PbSnSbBi (R3m)

This crystal was modelled from PbSnAsBi (R3m; itself made from InAs by substitution) by replacing As by Sb.

Method
Structure relaxed by PBE in the program GPAW. Also run on that structure: LAK (VASP). Relaxed separately: revPBE (VASP).

Computing times, on virtual CPUs of a shared server
Method | k-points | One run
PBE (GPAW) | 10×10×10 | 3.3 min on 4 CPUs
revPBE (VASP) | 10×10×10 | not given
LAK (VASP) | 10×10×10 | not given
One run is the wall time to compute the 4-atom cell from scratch, at fixed geometry with those k-points, plus any analysis of its bands, orbitals and charges, which differs between methods.

A machine-learned potential finds that this structure, once disturbed, distorts and gains at least 51 meV per atom. The density of states is a broadened average over interpolated bands, and can be 20% or more from the value at the Fermi level itself. The Fermi velocity is from interpolated bands, which at times puts it 10 to 20% too low.

Structure
The crystal is trigonal (R3m). Its primitive cell in POSCAR format:
PbSnSbBi
1.0
-4.9014 0 0
2.4507 -4.2447 0
2.4507 1.4149 6.6448
Sb Sn Pb Bi
1 1 1 1
Direct
0.8881 0.4441 0.3322
0.3635 0.1818 0.5453
0.2146 0.6073 0.8219
0.0337 0.0169 0.0506

Properties
Property | Method and value
Formation energy (eV/atom) | PBE gives 0.143, revPBE gives 0.137
Volume per atom (Å³) | PBE gives 34.56, revPBE gives 35.84
Density of states at E_F (states/eV per atom) | PBE gives 0.52, LAK gives 0.45, revPBE gives 0.49
Mean Fermi velocity (10⁵ m/s) | PBE gives 6.5, LAK gives 6.9, revPBE gives 6.0

It has no band gap in PBE. Local-orbital AM05 in the program SIESTA disagrees on the density of states at E_F, giving 0.23 states/eV per atom. The machine-learned potential PET-MAD-S 1.6 has no result, as it relaxes the crystal to another structure.

Stability
In PBE it is unstable against its elements.